Relaxed structures: BN

A uniaxial stress strained BN along [110]. Positive strain is tensile. The atoms and the rest of the lattice relaxed, so that the only stress is the imposed one.

BN (F-43m), relaxed in TPSS (VASP):
{"group": "F-43m", "cell": {"a": 3.625}, "sites": [["B", "4a", 0, 0, 0], ["N", "4c", 0.25, 0.25, 0.25]]}

BN (F-43m), -2.4% uniaxial strain along [110], relaxed in PBEsol (GPAW):
{"group": "Imm2", "cell": {"a": 2.488, "b": 2.548, "c": 3.625}, "sites": [["B", "2a", 0, 0, 0.0004], ["N", "2b", 0, 0.5, 0.2496]]}

BN (F-43m), -2.4% uniaxial strain along [110], relaxed in TPSS (VASP):
{"group": "Imm2", "cell": {"a": 2.502, "b": 2.563, "c": 3.645}, "sites": [["B", "2a", 0, 0, 0.0003], ["N", "2b", 0, 0.5, 0.2497]]}

BN (F-43m), -2.4% uniaxial strain along [110], relaxed in LDA (CP2K):
{"group": "Imm2", "cell": {"a": 2.473, "b": 2.533, "c": 3.602}, "sites": [["B", "2a", 0, 0, 0.9996], ["N", "2b", 0, 0.5, 0.7504]]}

BN (F-43m), -1.2% uniaxial strain along [110], relaxed in PBEsol (GPAW):
{"group": "Imm2", "cell": {"a": 2.518, "b": 2.548, "c": 3.615}, "sites": [["B", "2a", 0, 0, 0.9998], ["N", "2b", 0, 0.5, 0.7502]]}

BN (F-43m), -1.2% uniaxial strain along [110], relaxed in TPSS (VASP):
{"group": "Imm2", "cell": {"a": 2.533, "b": 2.563, "c": 3.635}, "sites": [["B", "2a", 0, 0, 0.0001], ["N", "2b", 0, 0.5, 0.2499]]}

BN (F-43m), -1.2% uniaxial strain along [110], relaxed in LDA (CP2K):
{"group": "Imm2", "cell": {"a": 2.503, "b": 2.533, "c": 3.593}, "sites": [["B", "2a", 0, 0, 0.0002], ["N", "2b", 0, 0.5, 0.2498]]}

BN (F-43m), +1.2% uniaxial strain along [110], relaxed in PBEsol (GPAW):
{"group": "Imm2", "cell": {"a": 2.549, "b": 2.579, "c": 3.594}, "sites": [["B", "2a", 0, 0, 0.0001], ["N", "2b", 0, 0.5, 0.2499]]}

BN (F-43m), +1.2% uniaxial strain along [110], relaxed in TPSS (VASP):
{"group": "Imm2", "cell": {"a": 2.564, "b": 2.594, "c": 3.616}, "sites": [["B", "2a", 0, 0, 0.9999], ["N", "2b", 0, 0.5, 0.7501]]}

BN (F-43m), +1.2% uniaxial strain along [110], relaxed in LDA (CP2K):
{"group": "Imm2", "cell": {"a": 2.534, "b": 2.564, "c": 3.574}, "sites": [["B", "2a", 0, 0, 0.0001], ["N", "2b", 0, 0.5, 0.2499]]}

BN (F-43m), +2.4% uniaxial strain along [110], relaxed in PBEsol (GPAW):
{"group": "Imm2", "cell": {"a": 2.549, "b": 2.61, "c": 3.584}, "sites": [["B", "2a", 0, 0, 0.0002], ["N", "2b", 0, 0.5, 0.2498]]}

BN (F-43m), +2.4% uniaxial strain along [110], relaxed in TPSS (VASP):
{"group": "Imm2", "cell": {"a": 2.564, "b": 2.625, "c": 3.606}, "sites": [["B", "2a", 0, 0, 0.0001], ["N", "2b", 0, 0.5, 0.2499]]}

BN (F-43m), +2.4% uniaxial strain along [110], relaxed in LDA (CP2K):
{"group": "Imm2", "cell": {"a": 2.534, "b": 2.594, "c": 3.564}, "sites": [["B", "2a", 0, 0, 0.0002], ["N", "2b", 0, 0.5, 0.2498]]}

BN (F-43m), +2.4% uniaxial strain along [110], other dimensions held, relaxed in PBEsol (GPAW):
{"group": "Imm2", "cell": {"a": 2.549, "b": 2.61, "c": 3.604}, "sites": [["B", "2a", 0, 0, 0.9998], ["N", "2b", 0, 0.5, 0.7502]]}

BN (F-43m), +2.4% uniaxial strain along [110], other dimensions held, relaxed in TPSS (VASP):
{"group": "Imm2", "cell": {"a": 2.563, "b": 2.625, "c": 3.625}, "sites": [["B", "2a", 0, 0, 0.0001], ["N", "2b", 0, 0.5, 0.2499]]}

BN (F-43m), +2.4% uniaxial strain along [110], other dimensions held, relaxed in LDA (CP2K):
{"group": "Imm2", "cell": {"a": 2.534, "b": 2.594, "c": 3.583}, "sites": [["B", "2a", 0, 0, 0.0002], ["N", "2b", 0, 0.5, 0.2498]]}
